HfNb2VC4 (P4/mmm)

This crystal was built from HfTa2VC4 (P4/mmm; itself made from TaC by substitution) by replacing Ta by Nb.

The geometry is from r2SCAN (our DFT code, 500 eV cutoff) under symmetry constraints. Single-point runs followed with the hybrid HISS (our DFT code). Values from PBEsol (our DFT code) and the machine-learned potential PET-MAD-S 1.6 follow a separate relaxation.

Computing times, on virtual CPUs of a shared Intel Xeon server
Method | k-points | One run
r2SCAN (our DFT code) | 9×9×9 | 72 s on 1 CPU
r2SCAN (VASP) | 9×9×9 | not given
PBEsol (our DFT code) | 9×9×9 | 41 s on 1 CPU
TM (VASP) | 9×9×9 | not given
r2SCAN+SOC (our DFT code) | 9×9×9 | 2.4 min on 1 CPU
HSE06 (our DFT code) | 7×7×7 | 98 s on 4 CPUs
HISS (our DFT code) | 7×7×7 | 85 s on 4 CPUs
PET-MAD-S 1.6 | n/a | under 1 s on 1 CPU
PBEsol+DMFT (w2dynamics) | 10×10×10 | not given
One run is the wall time to compute the 8-atom cell from scratch, at fixed geometry with those k-points, plus any analysis of its bands, orbitals and charges, which differs between methods. DMFT's k-points and times are for primitive cells, which can have fewer atoms, and one run covers its bands and all the iterations of its loop.

The formation energy's elemental references include diamond-cubic C. HISS tends to make a metal's bands too wide and its moments too large, so a GGA is often nearer to measurement. HISS is a doubly range-separated hybrid on PBE, with exact exchange only at middle range. The density of states is a broadened average over interpolated bands, and can be 20% or more from the value at the Fermi level itself.

data_HfNb2VC4
_symmetry_space_group_name_H-M 'P4/mmm'
_symmetry_Int_Tables_number 123
_cell_length_a 4.453
_cell_length_b 4.453
_cell_length_c 4.456
_cell_angle_alpha 90
_cell_angle_beta 90
_cell_angle_gamma 90
loop_
_atom_site_label
_atom_site_fract_x
_atom_site_fract_y
_atom_site_fract_z
C1 0 0.5 0.5
C2 0.5 0.5 0
C3 0 0 0
V1 0.5 0.5 0.5
Hf1 0 0 0.5
Nb1 0 0.5 0

Property | r2SCAN | PBEsol | PET-MAD-S 1.6 | HISS
Formation energy (eV/atom) | −0.706 | −0.627 | −0.710 | n/a
Volume per atom (Å³) | 11.04 | 10.81 | 11.02 | n/a
Bulk modulus (GPa) | n/a | 297 | 261 | n/a
Density of states at E_F (states/eV per atom) | 0.42 | 0.42 | n/a | 0.35
Shear modulus (GPa) | n/a | 211 | 172 | n/a
Debye temperature from elasticity (K) | n/a | 725 | 659 | n/a

It has no band gap in r2SCAN, and the states at the Fermi level are mainly V d and Nb d. It has none in HSE06 or HISS either. Dynamical mean-field theory (PBEsol+DMFT in w2dynamics; U = 3 eV and J = 0.48 eV on Nb d; U = 4.9 eV and J = 0.64 eV on V d) describes the paramagnet at 600 K. Such results depend on U and J. The paramagnet is a Fermi liquid. It has a mass enhancement of 1.2 and no large unscreened d moment.

At 0 K, PET-MAD-S 1.6 finds no imaginary vibration in a supercell of 64 atoms.